Relaxed structures: GdIr3

In GdIr3, every Ir atom was replaced by Ru or Pt. Each began in the structure of GdIr3, and the atoms and the lattice relaxed within its symmetry.

GdIr3 (Pm-3m), spin-polarized, relaxed in PBEsol (VASP):
{"group": "Pm-3m", "cell": {"a": 4.019}, "sites": [["Gd", "1a", 0, 0, 0], ["Ir", "3c", 0, 0.5, 0.5]]}

GdRu3 (Pm-3m), spin-polarized, unstable to distortion according to a learned potential, relaxed in PBEsol (VASP):
{"group": "Pm-3m", "cell": {"a": 3.992}, "sites": [["Gd", "1a", 0, 0, 0], ["Ru", "3c", 0, 0.5, 0.5]]}

GdPt3 (Pm-3m), spin-polarized, relaxed in PBEsol (VASP):
{"group": "Pm-3m", "cell": {"a": 4.08}, "sites": [["Gd", "1a", 0, 0, 0], ["Pt", "3c", 0, 0.5, 0.5]]}

GdPt3 (Pm-3m), held on the lattice of GdIr3, spin-polarized, relaxed in PBEsol (VASP):
{"group": "Pm-3m", "cell": {"a": 4.019}, "sites": [["Gd", "1a", 0, 0, 0], ["Pt", "3c", 0, 0.5, 0.5]]}
